Computed properties of HfTi2N3 (R32)

HfTi2N3 was built from TiN (Fm-3m) by relaxing it anew from the WC type structure, then replacing 33.3% of the Ti by Hf in an ordered pattern.

PBEsol: plane-wave DFT (Quantum ESPRESSO), gave the structure
SevenNet-0: machine-learned potential, relaxed for itself
MS2: meta-GGA DFT (VASP), at the PBEsol geometry
PBE: plane-wave DFT (GPAW), at the PBEsol geometry

Computing times, on virtual CPUs of a shared server
Method | k-points | One run
PBEsol (Quantum ESPRESSO) | 10×10×10 | 3 min on 4 CPUs
PBE (GPAW) | 10×10×10 | not given
MS2 (VASP) | 10×10×10 | not given
SevenNet-0 | n/a | under 1 s on 1 CPU
One run is the wall time to compute the 6-atom cell from scratch, at fixed geometry with those k-points, plus any analysis of its bands, orbitals and charges, which differs between methods.

The density of states is a broadened average over interpolated bands, and can be 20% or more from the value at the Fermi level itself. The spins were started parallel, and another order may lie lower.

Trigonal, R32 (No. 155, hexagonal axes), with a = 5.107 Å, c = 8.229 Å
Hf 3a (0, 0, 0)
Ti 6c (0, 0, 0.340)
N 9e (0, 0.3238, 1/2)

At 0 K, SevenNet-0 finds no imaginary vibration in a supercell of 48 atoms. Its PBEsol energy of mixing from TiN and HfN in the P-6m2 structure is +10 meV/atom.

Property | Method and value
Formation energy (eV/atom) | PBEsol gives −1.578, SevenNet-0 gives −1.540
Spin moment per atom (μB) | PBEsol gives 0.02, MS2 gives 0.24, PBE gives 0.19
Volume per atom (Å³) | PBEsol gives 10.33, SevenNet-0 gives 10.58
Bulk modulus (GPa) | SevenNet-0 gives 278
Density of states within 0.4 eV of E_F (states/eV per atom) | PBEsol gives 0.68, MS2 gives 0.53, PBE gives 0.60

It has no band gap in PBEsol, and the states at the Fermi level are mainly Ti d.